Computed properties of WRu3O8 (Pmmm)

The starting structure is that of RuO2 (P4_2/mnm), with 1/4 of the Ru replaced by W in one ordered arrangement.

Method
r2SCAN: meta-GGA DFT (VASP), gave the structure
PBEsol: plane-wave DFT (VASP), relaxed for itself
PET-MAD-S 1.6: machine-learned potential, relaxed for itself

Computing times, on virtual CPUs of a shared Intel Xeon server
Method | k-points | One run
r2SCAN (VASP) | 10×5×5 | not given
r2SCAN (GPAW) | 10×5×5 | 5.7 min on 8 CPUs
PBEsol (VASP) | 10×5×5 | not given
TPSS (VASP) | 10×5×5 | not given
PET-MAD-S 1.6 | n/a | under 1 s on 1 CPU
One run is the wall time to compute the 12-atom cell from scratch, at fixed geometry with those k-points, plus any analysis of its bands, orbitals and charges, which differs between methods.

The density of states is a broadened average over interpolated bands, and can be 20% or more from the value at the Fermi level itself. The k-mesh alone can make changes of about 3% in the density of states, so its trend here is hardly resolved.

Properties
Method | Formation energy (eV/atom) | Volume per atom (Å³) | Bulk modulus (GPa) | Density of states within 0.4 eV of E_F (states/eV per atom)
r2SCAN | −1.444 | 10.72 | n/a | 0.67
PBEsol | −1.360 | 10.58 | n/a | 0.74
PET-MAD-S 1.6 | n/a | 10.67 | 244 | n/a

It has no band gap in r2SCAN, and the states at the Fermi level are mainly Ru d. The tight-binding model GFN1-xTB has no result, as it failed a test of convergence.

Stability
At 0 K, PET-MAD-S 1.6 finds it unstable, with imaginary vibration at the zone centre (down to 42i cm⁻¹).

Structure
The crystal is orthorhombic (Pmmm). Its primitive cell in JSON:
{"lattice_angstrom": [[-3.07, 0.0, 0.0], [0.0, -6.442, 0.0], [0.0, 0.0, 6.5059]], "species": ["O", "O", "O", "O", "O", "O", "O", "O", "Ru", "Ru", "Ru", "W"], "fractional": [[0.5, 0.3044, 0.5], [0.5, 0.6956, 0.5], [0.0, 0.0, 0.3013], [0.0, 0.0, 0.6987], [0.5, 0.7961, 0.0], [0.5, 0.2039, 0.0], [0.0, 0.5, 0.8053], [0.0, 0.5, 0.1947], [0.5, 0.0, 0.5], [0.0, 0.0, 0.0], [0.0, 0.5, 0.5], [0.5, 0.5, 0.0]]}